Relaxed structures: Sr6Ru3O14

In Sr6Ru3O14, one Ru atom in 6 (site 2 of 3) was replaced by Os or Ir. All runs used one cell of 46 atoms, in which the atoms and the lattice relaxed.

Sr6Ru3O14 (P3), spin-polarized, not the ground state, relaxed in r2SCAN:
{"group": "P3", "cell": {"a": 8.894, "c": 5.187}, "sites": [["O", "1a", 0, 0, 0.6755], ["O", "1b", "1/3", "2/3", 0.2149], ["O", "3d", 0.0632, 0.2068, 0.1745], ["O", "3d", 0.1983, 0.7408, 0.7], ["O", "3d", 0.4548, 0.2612, 0.88], ["O", "3d", 0.5239, 0.1209, 0.4586], ["Ru", "1a", 0, 0, 0.0193], ["Ru", "1b", "1/3", "2/3", 0.5582], ["Ru", "1c", "2/3", "1/3", 0.6663], ["Sr", "3d", 0.0088, 0.4466, 0.9964], ["Sr", "3d", 0.3034, 0.2161, 0.4636]]}

Sr6Ru3O14 (P3), spin-polarized, not the ground state, relaxed in PBEsol:
{"group": "P3", "cell": {"a": 8.831, "c": 5.156}, "sites": [["O", "1a", 0, 0, 0.3251], ["O", "1b", "1/3", "2/3", 0.7872], ["O", "3d", 0.0626, 0.8554, 0.8226], ["O", "3d", 0.1967, 0.4563, 0.2966], ["O", "3d", 0.454, 0.193, 0.1203], ["O", "3d", 0.5232, 0.4028, 0.5439], ["Ru", "1a", 0, 0, 0.9802], ["Ru", "1b", "1/3", "2/3", 0.4421], ["Ru", "1c", "2/3", "1/3", 0.3348], ["Sr", "3d", 0.0093, 0.5625, 0.0061], ["Sr", "3d", 0.304, 0.087, 0.5361]]}

Sr6Ru3O14 (P3), spin-polarized, not the ground state, relaxed in r2SCAN+D3(BJ):
{"group": "P3", "cell": {"a": 8.949, "c": 4.999}, "sites": [["O", "1a", 0, 0, 0.6594], ["O", "1b", "1/3", "2/3", 0.1923], ["O", "3d", 0.0643, 0.207, 0.1683], ["O", "3d", 0.1954, 0.7384, 0.6881], ["O", "3d", 0.4541, 0.264, 0.9067], ["O", "3d", 0.5209, 0.1209, 0.4784], ["Ru", "1a", 0, 0, 0.0142], ["Ru", "1b", "1/3", "2/3", 0.5493], ["Ru", "1c", "2/3", "1/3", 0.6908], ["Sr", "3d", 0.0134, 0.4446, 0.9882], ["Sr", "3d", 0.3105, 0.2213, 0.4528]]}

Os substituting for Ru (site 2 of 3) in Sr6Ru3O14 (P3), 1 in 6, spin-polarized, not the ground state, relaxed in r2SCAN:
{"group": "P3", "cell": {"a": 8.827, "c": 10.613}, "sites": [["O", "1a", 0, 0, 0.3418], ["O", "1a", 0, 0, 0.842], ["O", "1b", "1/3", "2/3", 0.1126], ["O", "1b", "1/3", "2/3", 0.6122], ["O", "3d", 0.0629, 0.2076, 0.589], ["O", "3d", 0.0657, 0.2089, 0.0886], ["O", "3d", 0.1999, 0.7431, 0.8522], ["O", "3d", 0.2009, 0.7451, 0.3532], ["O", "3d", 0.4547, 0.2589, 0.9337], ["O", "3d", 0.4552, 0.259, 0.4327], ["O", "3d", 0.5259, 0.1205, 0.7249], ["O", "3d", 0.5264, 0.1194, 0.2238], ["Os", "1b", "1/3", "2/3", 0.2813], ["Ru", "1a", 0, 0, 0.0107], ["Ru", "1a", 0, 0, 0.5105], ["Ru", "1b", "1/3", "2/3", 0.7803], ["Ru", "1c", "2/3", "1/3", 0.3267], ["Ru", "1c", "2/3", "1/3", 0.8279], ["Sr", "3d", 0.0046, 0.4477, 0.5038], ["Sr", "3d", 0.0075, 0.4492, 0.9988], ["Sr", "3d", 0.2976, 0.2123, 0.7353], ["Sr", "3d", 0.2989, 0.2095, 0.2331]]}

Os substituting for Ru (site 2 of 3) in Sr6Ru3O14 (P3), 1 in 6, spin-polarized, not the ground state, relaxed in PBEsol:
{"group": "P3", "cell": {"a": 8.755, "c": 10.579}, "sites": [["O", "1a", 0, 0, 0.342], ["O", "1a", 0, 0, 0.8423], ["O", "1b", "1/3", "2/3", 0.1122], ["O", "1b", "1/3", "2/3", 0.6117], ["O", "3d", 0.0623, 0.208, 0.5905], ["O", "3d", 0.0652, 0.2093, 0.09], ["O", "3d", 0.1984, 0.7429, 0.8543], ["O", "3d", 0.1999, 0.7453, 0.3553], ["O", "3d", 0.4538, 0.2583, 0.9328], ["O", "3d", 0.4544, 0.2585, 0.4318], ["O", "3d", 0.5253, 0.12, 0.7231], ["O", "3d", 0.526, 0.1187, 0.2217], ["Os", "1b", "1/3", "2/3", 0.2812], ["Ru", "1a", 0, 0, 0.011], ["Ru", "1a", 0, 0, 0.5107], ["Ru", "1b", "1/3", "2/3", 0.7802], ["Ru", "1c", "2/3", "1/3", 0.3254], ["Ru", "1c", "2/3", "1/3", 0.8267], ["Sr", "3d", 0.0047, 0.448, 0.5034], ["Sr", "3d", 0.0078, 0.4496, 0.9978], ["Sr", "3d", 0.2977, 0.2129, 0.7358], ["Sr", "3d", 0.2993, 0.2099, 0.2334]]}

Os substituting for Ru (site 2 of 3) in Sr6Ru3O14 (P3), 1 in 6, spin-polarized, not the ground state, relaxed in r2SCAN+D3(BJ):
{"group": "P3", "cell": {"a": 8.805, "c": 10.476}, "sites": [["O", "1a", 0, 0, 0.3386], ["O", "1a", 0, 0, 0.8389], ["O", "1b", "1/3", "2/3", 0.1091], ["O", "1b", "1/3", "2/3", 0.6081], ["O", "3d", 0.0646, 0.2085, 0.5879], ["O", "3d", 0.067, 0.2098, 0.0875], ["O", "3d", 0.199, 0.7431, 0.8508], ["O", "3d", 0.2002, 0.7452, 0.3519], ["O", "3d", 0.4536, 0.2588, 0.9377], ["O", "3d", 0.4541, 0.259, 0.4365], ["O", "3d", 0.5246, 0.1196, 0.7277], ["O", "3d", 0.5251, 0.1182, 0.2264], ["Os", "1b", "1/3", "2/3", 0.2799], ["Ru", "1a", 0, 0, 0.0095], ["Ru", "1a", 0, 0, 0.5091], ["Ru", "1b", "1/3", "2/3", 0.7785], ["Ru", "1c", "2/3", "1/3", 0.3301], ["Ru", "1c", "2/3", "1/3", 0.8315], ["Sr", "3d", 0.007, 0.4486, 0.5033], ["Sr", "3d", 0.01, 0.45, 0.998], ["Sr", "3d", 0.299, 0.2126, 0.734], ["Sr", "3d", 0.3005, 0.2101, 0.2316]]}

Ir substituting for Ru (site 2 of 3) in Sr6Ru3O14 (P3), 1 in 6, spin-polarized, not the ground state, relaxed in r2SCAN:
{"group": "P3", "cell": {"a": 8.919, "c": 10.318}, "sites": [["Ir", "1b", "1/3", "2/3", 0.269], ["O", "1a", 0, 0, 0.3378], ["O", "1a", 0, 0, 0.8375], ["O", "1b", "1/3", "2/3", 0.0935], ["O", "1b", "1/3", "2/3", 0.6092], ["O", "3d", 0.0609, 0.2044, 0.0866], ["O", "3d", 0.0635, 0.2054, 0.5865], ["O", "3d", 0.194, 0.7366, 0.3564], ["O", "3d", 0.1986, 0.7416, 0.8473], ["O", "3d", 0.4541, 0.2626, 0.9412], ["O", "3d", 0.4551, 0.2615, 0.4441], ["O", "3d", 0.5215, 0.122, 0.2323], ["O", "3d", 0.5228, 0.121, 0.7315], ["Ru", "1a", 0, 0, 0.0096], ["Ru", "1a", 0, 0, 0.51], ["Ru", "1b", "1/3", "2/3", 0.7806], ["Ru", "1c", "2/3", "1/3", 0.3381], ["Ru", "1c", "2/3", "1/3", 0.8344], ["Sr", "3d", 0.0062, 0.4439, 0.9991], ["Sr", "3d", 0.0164, 0.4496, 0.4901], ["Sr", "3d", 0.3055, 0.2241, 0.2353], ["Sr", "3d", 0.309, 0.2189, 0.7277]]}

Ir substituting for Ru (site 2 of 3) in Sr6Ru3O14 (P3), 1 in 6, spin-polarized, not the ground state, relaxed in PBEsol:
{"group": "P3", "cell": {"a": 8.792, "c": 10.45}, "sites": [["Ir", "1b", "1/3", "2/3", 0.2721], ["O", "1a", 0, 0, 0.3405], ["O", "1a", 0, 0, 0.8405], ["O", "1b", "1/3", "2/3", 0.1], ["O", "1b", "1/3", "2/3", 0.6123], ["O", "3d", 0.0605, 0.2063, 0.0898], ["O", "3d", 0.0629, 0.2072, 0.5893], ["O", "3d", 0.1948, 0.7381, 0.3603], ["O", "3d", 0.1978, 0.7425, 0.8526], ["O", "3d", 0.4539, 0.2605, 0.935], ["O", "3d", 0.4551, 0.2596, 0.4366], ["O", "3d", 0.5232, 0.1213, 0.2258], ["O", "3d", 0.524, 0.1203, 0.7251], ["Ru", "1a", 0, 0, 0.0108], ["Ru", "1a", 0, 0, 0.5108], ["Ru", "1b", "1/3", "2/3", 0.7818], ["Ru", "1c", "2/3", "1/3", 0.3309], ["Ru", "1c", "2/3", "1/3", 0.828], ["Sr", "3d", 0.0061, 0.4461, 0.9989], ["Sr", "3d", 0.0139, 0.4507, 0.4941], ["Sr", "3d", 0.3012, 0.2201, 0.2361], ["Sr", "3d", 0.3032, 0.2158, 0.7317]]}

Ir substituting for Ru (site 2 of 3) in Sr6Ru3O14 (P3), 1 in 6, spin-polarized, not the ground state, relaxed in r2SCAN+D3(BJ):
{"group": "P3", "cell": {"a": 8.95, "c": 10.029}, "sites": [["Ir", "1b", "1/3", "2/3", 0.2657], ["O", "1a", 0, 0, 0.3312], ["O", "1a", 0, 0, 0.8308], ["O", "1b", "1/3", "2/3", 0.0849], ["O", "1b", "1/3", "2/3", 0.6014], ["O", "3d", 0.0627, 0.2051, 0.0841], ["O", "3d", 0.0641, 0.2058, 0.5842], ["O", "3d", 0.1919, 0.7353, 0.3519], ["O", "3d", 0.196, 0.7401, 0.8424], ["O", "3d", 0.4536, 0.2647, 0.952], ["O", "3d", 0.4545, 0.2636, 0.4541], ["O", "3d", 0.5197, 0.1221, 0.239], ["O", "3d", 0.5208, 0.121, 0.7397], ["Ru", "1a", 0, 0, 0.0072], ["Ru", "1a", 0, 0, 0.5077], ["Ru", "1b", "1/3", "2/3", 0.7779], ["Ru", "1c", "2/3", "1/3", 0.347], ["Ru", "1c", "2/3", "1/3", 0.8447], ["Sr", "3d", 0.0102, 0.4424, 0.9958], ["Sr", "3d", 0.019, 0.4477, 0.4881], ["Sr", "3d", 0.3107, 0.2264, 0.2302], ["Sr", "3d", 0.3139, 0.2228, 0.7234]]}
